Relaxed structures: CoCu2In3

In CoCu2In3, a fraction x of the Co atoms was replaced by Ir. Every composition used one cell of 12 atoms with 2 of these sites, and the atoms and the lattice relaxed.

CoCu2In3 (C2/m), relaxed in r2SCAN:
{"group": "C2/m", "cell": {"a": 7.724, "b": 4.46, "c": 5.529, "beta": 90.05}, "sites": [["Co", "2a", 0, 0, 0], ["Cu", "4i", 0.1667, 0.5, 0.6805], ["In", "2c", 0, 0, 0.5], ["In", "4i", 0.1667, 0.5, 0.1642]]}

CoCu2In3 (C2/m), relaxed in PBEsol:
{"group": "C2/m", "cell": {"a": 7.69, "b": 4.44, "c": 5.496, "beta": 90.04}, "sites": [["Co", "2a", 0, 0, 0], ["Cu", "4i", 0.1667, 0.5, 0.6808], ["In", "2c", 0, 0, 0.5], ["In", "4i", 0.1667, 0.5, 0.1649]]}

CoCu2In3 (C2/m), relaxed in r2SCAN+rVV10:
{"group": "C2/m", "cell": {"a": 7.689, "b": 4.44, "c": 5.5, "beta": 90.04}, "sites": [["Co", "2a", 0, 0, 0], ["Cu", "4i", 0.1667, 0.5, 0.6801], ["In", "2c", 0, 0, 0.5], ["In", "4i", 0.1667, 0.5, 0.1644]]}

CoCu2In3 (C2/m), relaxed in HSE06:
{"group": "C2/m", "cell": {"a": 7.745, "b": 4.476, "c": 5.545, "beta": 90.08}, "sites": [["Co", "2a", 0, 0, 0], ["Cu", "4i", 0.1668, 0.5, 0.6737], ["In", "2c", 0, 0, 0.5], ["In", "4i", 0.1667, 0.5, 0.1589]]}

CoIrCu4In6 (C2/m), unstable to distortion according to a learned potential, relaxed in PBEsol:
{"group": "C2/m", "cell": {"a": 13.474, "b": 4.486, "c": 7.778, "beta": 125.18}, "sites": [["Co", "2d", 0, 0.5, 0.5], ["Cu", "4i", 0.1551, 0.5, 0.9918], ["Cu", "4i", 0.1615, 0, 0.4929], ["In", "4i", 0.0841, 0, 0.7445], ["In", "4i", 0.0865, 0.5, 0.2605], ["In", "4i", 0.2456, 0.5, 0.7507], ["Ir", "2a", 0, 0, 0]]}

CoIrCu4In6 (C2/m), unstable to distortion according to a learned potential, relaxed in r2SCAN+rVV10:
{"group": "C2/m", "cell": {"a": 13.479, "b": 4.485, "c": 7.778, "beta": 125.14}, "sites": [["Co", "2d", 0, 0.5, 0.5], ["Cu", "4i", 0.1564, 0.5, 0.9927], ["Cu", "4i", 0.1624, 0, 0.4941], ["In", "4i", 0.0837, 0, 0.7441], ["In", "4i", 0.0858, 0.5, 0.2598], ["In", "4i", 0.2457, 0.5, 0.7503], ["Ir", "2a", 0, 0, 0]]}

CoIrCu4In6 (C2/m), unstable to distortion according to a learned potential, relaxed in HSE06:
{"group": "C2/m", "cell": {"a": 13.571, "b": 4.523, "c": 7.833, "beta": 125.08}, "sites": [["Co", "2d", 0, 0.5, 0.5], ["Cu", "4i", 0.1588, 0.5, 0.9971], ["Cu", "4i", 0.1651, 0, 0.494], ["In", "4i", 0.0814, 0, 0.7409], ["In", "4i", 0.0825, 0.5, 0.2569], ["In", "4i", 0.2452, 0.5, 0.7499], ["Ir", "2a", 0, 0, 0]]}

IrCu2In3 (C2/m), relaxed in r2SCAN:
{"group": "C2/m", "cell": {"a": 7.893, "b": 4.558, "c": 5.549, "beta": 90.11}, "sites": [["Cu", "4i", 0.1668, 0.5, 0.6809], ["In", "2c", 0, 0, 0.5], ["In", "4i", 0.1666, 0.5, 0.1743], ["Ir", "2a", 0, 0, 0]]}

IrCu2In3 (C2/m), relaxed in PBEsol:
{"group": "C2/m", "cell": {"a": 7.873, "b": 4.534, "c": 5.513, "beta": 90.0}, "sites": [["Cu", "4i", 0.1665, 0.5, 0.6877], ["In", "2c", 0, 0, 0.5], ["In", "4i", 0.1668, 0.5, 0.1786], ["Ir", "2a", 0, 0, 0]]}

IrCu2In3 (C2/m), relaxed in r2SCAN+rVV10:
{"group": "C2/m", "cell": {"a": 7.854, "b": 4.537, "c": 5.526, "beta": 90.09}, "sites": [["Cu", "4i", 0.1668, 0.5, 0.6827], ["In", "2c", 0, 0, 0.5], ["In", "4i", 0.1666, 0.5, 0.1758], ["Ir", "2a", 0, 0, 0]]}

IrCu2In3 (C2/m), relaxed in HSE06:
{"group": "C2/m", "cell": {"a": 7.916, "b": 4.575, "c": 5.565, "beta": 90.13}, "sites": [["Cu", "4i", 0.1669, 0.5, 0.6799], ["In", "2c", 0, 0, 0.5], ["In", "4i", 0.1666, 0.5, 0.1705], ["Ir", "2a", 0, 0, 0]]}
